Relaxed structures: Ca4Cu

One point defect at a time was put into Ca4Cu: Ca vacancy (10-fold site); Ca vacancy (7-fold site); B interstitial. The perfect cell has 30 atoms. Its lattice was held, and the atoms relaxed.

Ca4Cu (P-1), relaxed in r2SCAN:
{"group": "P-1", "cell": {"a": 6.335, "b": 7.511, "c": 8.528, "alpha": 110.18, "beta": 111.8, "gamma": 90.0}, "sites": [["Ca", "2i", 0.0691, 0.3571, 0.1368], ["Ca", "2i", 0.16, 0.9933, 0.3202], ["Ca", "2i", 0.3196, 0.6984, 0.6401], ["Ca", "2i", 0.4129, 0.2634, 0.8253], ["Cu", "2i", 0.3067, 0.9997, 0.0001]]}

Ca4Cu (P-1), relaxed in PBEsol:
{"group": "P-1", "cell": {"a": 6.207, "b": 7.398, "c": 8.419, "alpha": 110.32, "beta": 111.63, "gamma": 90.0}, "sites": [["Ca", "2i", 0.068, 0.3588, 0.1373], ["Ca", "2i", 0.1608, 0.9938, 0.3218], ["Ca", "2i", 0.3214, 0.6997, 0.6418], ["Ca", "2i", 0.4137, 0.2634, 0.8275], ["Cu", "2i", 0.3017, 0.0003, 0]]}

A neutral B interstitial in Ca4Cu (P-1), 30-atom cell, relaxed in r2SCAN:
{"group": "P-1", "cell": {"a": 9.216, "b": 9.826, "c": 12.368, "alpha": 71.73, "beta": 84.72, "gamma": 80.94}, "sites": [["B", "1g", 0, 0.5, 0.5], ["Ca", "2i", 0.0008, 0.7552, 0.3299], ["Ca", "2i", 0.0039, 0.5032, 0.165], ["Ca", "2i", 0.0309, 0.843, 0.6171], ["Ca", "2i", 0.051, 0.145, 0.0888], ["Ca", "2i", 0.2674, 0.525, 0.5719], ["Ca", "2i", 0.318, 0.8408, 0.046], ["Ca", "2i", 0.3256, 0.9168, 0.3366], ["Ca", "2i", 0.3327, 0.4308, 0.997], ["Ca", "2i", 0.3353, 0.1661, 0.5], ["Ca", "2i", 0.3449, 0.1681, 0.837], ["Ca", "2i", 0.3735, 0.5159, 0.2775], ["Ca", "2i", 0.3911, 0.8087, 0.7567], ["Cu", "2i", 0.1053, 0.4022, 0.3978], ["Cu", "2i", 0.25, 0.2569, 0.2509], ["Cu", "2i", 0.3835, 0.1189, 0.1123]]}

A neutral B interstitial in Ca4Cu (P-1), 30-atom cell, relaxed in PBEsol:
{"group": "P-1", "cell": {"a": 9.075, "b": 9.657, "c": 12.163, "alpha": 72.07, "beta": 84.42, "gamma": 80.92}, "sites": [["B", "1g", 0, 0.5, 0.5], ["Ca", "2i", 0.001, 0.7549, 0.3301], ["Ca", "2i", 0.0015, 0.5036, 0.1643], ["Ca", "2i", 0.0339, 0.8443, 0.6167], ["Ca", "2i", 0.0522, 0.1455, 0.089], ["Ca", "2i", 0.2678, 0.5247, 0.5717], ["Ca", "2i", 0.3169, 0.8403, 0.0461], ["Ca", "2i", 0.3234, 0.9179, 0.3359], ["Ca", "2i", 0.3335, 0.4296, 0.9985], ["Ca", "2i", 0.3371, 0.1654, 0.501], ["Ca", "2i", 0.3452, 0.1676, 0.8368], ["Ca", "2i", 0.3741, 0.5177, 0.2768], ["Ca", "2i", 0.3933, 0.8083, 0.7572], ["Cu", "2i", 0.1073, 0.3997, 0.3956], ["Cu", "2i", 0.2486, 0.257, 0.2517], ["Cu", "2i", 0.3855, 0.1162, 0.1103]]}
